Relaxed structures: NaF

In NaF, a fraction x of the F atoms was replaced by H. Every composition used one cell of 8 atoms with 4 of these sites, and the atoms and the lattice relaxed.

Na4HF3 (Pm-3m), relaxed in PBEsol (VASP):
{"group": "Pm-3m", "cell": {"a": 4.658}, "sites": [["F", "3d", 0, 0, 0.5], ["H", "1b", 0.5, 0.5, 0.5], ["Na", "1a", 0, 0, 0], ["Na", "3c", 0, 0.5, 0.5]]}

Na4HF3 (Pm-3m), relaxed in PBE (SIESTA):
{"group": "Pm-3m", "cell": {"a": 4.741}, "sites": [["F", "3d", 0, 0, 0.5], ["H", "1b", 0.5, 0.5, 0.5], ["Na", "1a", 0, 0, 0], ["Na", "3c", 0, 0.5, 0.5]]}

Na2HF (P4/mmm), relaxed in PBEsol (VASP):
{"group": "P4/mmm", "cell": {"a": 3.323, "c": 4.686}, "sites": [["F", "1c", 0.5, 0.5, 0], ["H", "1b", 0, 0, 0.5], ["Na", "1a", 0, 0, 0], ["Na", "1d", 0.5, 0.5, 0.5]]}

Na2HF (P4/mmm), relaxed in PBE (Quantum ESPRESSO):
{"group": "P4/mmm", "cell": {"a": 3.375, "c": 4.76}, "sites": [["F", "1c", 0.5, 0.5, 0], ["H", "1b", 0, 0, 0.5], ["Na", "1a", 0, 0, 0], ["Na", "1d", 0.5, 0.5, 0.5]]}

Na4H3F (Pm-3m), relaxed in PBE (SIESTA):
{"group": "Pm-3m", "cell": {"a": 4.799}, "sites": [["F", "1a", 0, 0, 0], ["H", "3c", 0, 0.5, 0.5], ["Na", "1b", 0.5, 0.5, 0.5], ["Na", "3d", 0, 0, 0.5]]}

NaH (Fm-3m), relaxed in PBE (SIESTA):
{"group": "Fm-3m", "cell": {"a": 4.839}, "sites": [["H", "4b", 0, 0, 0.5], ["Na", "4a", 0, 0, 0]]}
